Relaxed structures: AlGa2N3

Biaxial strain was applied to AlGa2N3 in the (001) plane. Positive strain is tensile. The atoms and the rest of the lattice relaxed, so that the only stress is the imposed one.

AlGa2N3 (Imm2), relaxed in rev-vdW-DF2 (VASP):
{"group": "Imm2", "cell": {"a": 3.168, "b": 9.504, "c": 4.474}, "sites": [["Al", "2a", 0, 0, 0.0009], ["Ga", "4d", 0, 0.3341, 0.9997], ["N", "2b", 0, 0.5, 0.7367], ["N", "4d", 0, 0.1625, 0.7565]]}

AlGa2N3 (Imm2), +0.5% biaxial strain in the (001) plane, relaxed in PBEsol (our DFT code):
{"group": "Imm2", "cell": {"a": 3.17, "b": 9.506, "c": 4.428}, "sites": [["Al", "2a", 0, 0, 0.0009], ["Ga", "4d", 0, 0.3341, 0.9997], ["N", "2b", 0, 0.5, 0.7379], ["N", "4d", 0, 0.163, 0.7559]]}

AlGa2N3 (Imm2), +0.5% biaxial strain in the (001) plane, relaxed in rev-vdW-DF2 (VASP):
{"group": "Imm2", "cell": {"a": 3.184, "b": 9.551, "c": 4.45}, "sites": [["Al", "2a", 0, 0, 0.001], ["Ga", "4d", 0, 0.3341, 0.9997], ["N", "2b", 0, 0.5, 0.7365], ["N", "4d", 0, 0.1626, 0.7566]]}

AlGa2N3 (Imm2), +1% biaxial strain in the (001) plane, relaxed in PBEsol (our DFT code):
{"group": "Imm2", "cell": {"a": 3.185, "b": 9.553, "c": 4.403}, "sites": [["Al", "2a", 0, 0, 0.0009], ["Ga", "4d", 0, 0.3341, 0.9997], ["N", "2b", 0, 0.5, 0.7377], ["N", "4d", 0, 0.1631, 0.756]]}

AlGa2N3 (Imm2), +1% biaxial strain in the (001) plane, relaxed in rev-vdW-DF2 (VASP):
{"group": "Imm2", "cell": {"a": 3.2, "b": 9.599, "c": 4.426}, "sites": [["Al", "2a", 0, 0, 0.001], ["Ga", "4d", 0, 0.3341, 0.9997], ["N", "2b", 0, 0.5, 0.7363], ["N", "4d", 0, 0.1626, 0.7567]]}

AlGa2N3 (Imm2), +1.5% biaxial strain in the (001) plane, relaxed in PBEsol (our DFT code):
{"group": "Imm2", "cell": {"a": 3.201, "b": 9.6, "c": 4.378}, "sites": [["Al", "2a", 0, 0, 0.9991], ["Ga", "4d", 0, 0.3341, 0.0003], ["N", "2b", 0, 0.5, 0.2625], ["N", "4d", 0, 0.1631, 0.2439]]}

AlGa2N3 (Imm2), +1.5% biaxial strain in the (001) plane, relaxed in rev-vdW-DF2 (VASP):
{"group": "Imm2", "cell": {"a": 3.216, "b": 9.646, "c": 4.401}, "sites": [["Al", "2a", 0, 0, 0.001], ["Ga", "4d", 0, 0.3341, 0.9996], ["N", "2b", 0, 0.5, 0.7361], ["N", "4d", 0, 0.1626, 0.7568]]}

AlGa2N3 (Imm2), +1.5% biaxial strain in the (001) plane, other dimensions held, relaxed in PBEsol (our DFT code):
{"group": "Imm2", "cell": {"a": 3.201, "b": 9.6, "c": 4.453}, "sites": [["Al", "2a", 0, 0, 0.9992], ["Ga", "4d", 0, 0.3341, 0.0002], ["N", "2b", 0, 0.5, 0.2621], ["N", "4d", 0, 0.163, 0.2441]]}

AlGa2N3 (Imm2), +1.5% biaxial strain in the (001) plane, other dimensions held, relaxed in rev-vdW-DF2 (VASP):
{"group": "Imm2", "cell": {"a": 3.216, "b": 9.646, "c": 4.474}, "sites": [["Al", "2a", 0, 0, 0.0009], ["Ga", "4d", 0, 0.3341, 0.9997], ["N", "2b", 0, 0.5, 0.7364], ["N", "4d", 0, 0.1625, 0.7567]]}
